Relaxed structures: TiNbN2

Biaxial strain was applied to TiNbN2 in the (001) plane. Positive strain is tensile. Indices refer to the conventional cell of the ordered crystal (P2/m). On the cubic axes of the simpler crystal in which Nb and Ti aren't told apart, (001) is of the type {111}. The atoms and the rest of the lattice relaxed, so that the only stress is the imposed one.

TiNbN2 (P2/m), unstable to distortion according to a learned potential, relaxed in r2SCAN (VASP):
{"group": "P2/m", "cell": {"a": 5.391, "b": 3.051, "c": 7.491, "beta": 90.98}, "sites": [["N", "1a", 0, 0, 0], ["N", "1e", 0.5, 0.5, 0], ["N", "2m", 0.3548, 0, 0.6602], ["N", "2n", 0.1888, 0.5, 0.3262], ["Nb", "1c", 0, 0, 0.5], ["Nb", "2n", 0.1677, 0.5, 0.8237], ["Ti", "1h", 0.5, 0.5, 0.5], ["Ti", "2m", 0.3391, 0, 0.1606]]}

TiNbN2 (P2/m), -0.8% biaxial strain in the (001) plane, relaxed in LDA (Quantum ESPRESSO):
{"group": "P2/m", "cell": {"a": 5.219, "b": 2.981, "c": 7.434, "beta": 90.52}, "sites": [["N", "1a", 0, 0, 0], ["N", "1e", 0.5, 0.5, 0], ["N", "2m", 0.3483, 0, 0.6607], ["N", "2n", 0.1813, 0.5, 0.3276], ["Nb", "1c", 0, 0, 0.5], ["Nb", "2n", 0.1708, 0.5, 0.8288], ["Ti", "1h", 0.5, 0.5, 0.5], ["Ti", "2m", 0.3401, 0, 0.1646]]}

TiNbN2 (P2/m), +0.8% biaxial strain in the (001) plane, relaxed in LDA (Quantum ESPRESSO):
{"group": "P2/m", "cell": {"a": 5.303, "b": 3.029, "c": 7.324, "beta": 90.51}, "sites": [["N", "1a", 0, 0, 0], ["N", "1e", 0.5, 0.5, 0], ["N", "2m", 0.3483, 0, 0.6615], ["N", "2n", 0.1818, 0.5, 0.3281], ["Nb", "1c", 0, 0, 0.5], ["Nb", "2n", 0.1696, 0.5, 0.8288], ["Ti", "1h", 0.5, 0.5, 0.5], ["Ti", "2m", 0.3393, 0, 0.1644]]}

TiNbN2 (P2/m), +1.6% biaxial strain in the (001) plane, relaxed in LDA (Quantum ESPRESSO):
{"group": "P2/m", "cell": {"a": 5.345, "b": 3.053, "c": 7.269, "beta": 90.5}, "sites": [["N", "1a", 0, 0, 0], ["N", "1e", 0.5, 0.5, 0], ["N", "2m", 0.3483, 0, 0.662], ["N", "2n", 0.1821, 0.5, 0.3285], ["Nb", "1c", 0, 0, 0.5], ["Nb", "2n", 0.1689, 0.5, 0.8289], ["Ti", "1h", 0.5, 0.5, 0.5], ["Ti", "2m", 0.3383, 0, 0.1644]]}

TiNbN2 (P2/m), +1.6% biaxial strain in the (001) plane, relaxed in r2SCAN (VASP):
{"group": "P2/m", "cell": {"a": 5.477, "b": 3.1, "c": 7.383, "beta": 90.97}, "sites": [["N", "1a", 0, 0, 0], ["N", "1e", 0.5, 0.5, 0], ["N", "2m", 0.3554, 0, 0.6616], ["N", "2n", 0.1905, 0.5, 0.3272], ["Nb", "1c", 0, 0, 0.5], ["Nb", "2n", 0.1653, 0.5, 0.8225], ["Ti", "1h", 0.5, 0.5, 0.5], ["Ti", "2m", 0.336, 0, 0.1591]]}

TiNbN2 (P2/m), +1.6% biaxial strain in the (001) plane, other dimensions held, relaxed in LDA (Quantum ESPRESSO):
{"group": "P2/m", "cell": {"a": 5.345, "b": 3.053, "c": 7.379, "beta": 90.52}, "sites": [["N", "1a", 0, 0, 0], ["N", "1e", 0.5, 0.5, 0], ["N", "2m", 0.3476, 0, 0.6615], ["N", "2n", 0.1811, 0.5, 0.3282], ["Nb", "1c", 0, 0, 0.5], ["Nb", "2n", 0.1698, 0.5, 0.829], ["Ti", "1h", 0.5, 0.5, 0.5], ["Ti", "2m", 0.3401, 0, 0.1648]]}
